Crystal record: W2In2PC (Amm2)

This crystal was modelled from W2Al2BC (Amm2; itself made from MoAlB by substitution) by replacing Al by In, then replacing B by P.

Method
We optimised the atoms and lattice with plane-wave PBEsol in VASP, keeping the symmetry. For comparison we relaxed it with the machine-learned potential MACE-MPA-0.

Computing times, on virtual CPUs of a shared server
Method | k-points | One run
PBEsol (VASP) | 12×12×12 | 6.7 min on 8 CPUs
MACE-MPA-0 | n/a | under 1 s on 1 CPU
One run is the wall time to compute the 6-atom cell from scratch, at fixed geometry with those k-points, plus any analysis of its bands, orbitals and charges, which differs between methods.

An atom moved by 1.1 Å as the cell relaxed, so its bonds may not be those that it was built with. A machine-learned potential finds that this structure, once disturbed, distorts and gains at least 37 meV per atom. The density of states is a broadened average over interpolated bands, and can be 20% or more from the value at the Fermi level itself. The formation energy's elemental references include diamond-cubic C and orthorhombic P.

Structure
{"space_group": "Amm2 (No. 38)", "abc_angstrom": [3.021, 2.997, 22.036], "angles": [90, 90, 90], "sites": [["P", "2a", 0, 0, 0.5381], ["C", "2b", 0.5, 0, 0.424], ["In", "2b", 0.5, 0, 0.3161], ["In", "2a", 0, 0, 0.6856], ["W", "2a", 0, 0, 0.9509], ["W", "2b", 0.5, 0, 0.0854]]}

Properties
Property | Method and value
Formation energy (eV/atom) | PBEsol gives 0.218, MACE-MPA-0 gives 0.245
Volume per atom (Å³) | PBEsol gives 16.62, MACE-MPA-0 gives 16.82
Density of states at E_F (states/eV per atom) | PBEsol gives 0.53

It has no band gap in PBEsol, and the states at the Fermi level are mainly W d.

Stability
At 0 K, MACE-MPA-0 finds a vibration that is very soft or unstable. In PBEsol it is unstable against its elements.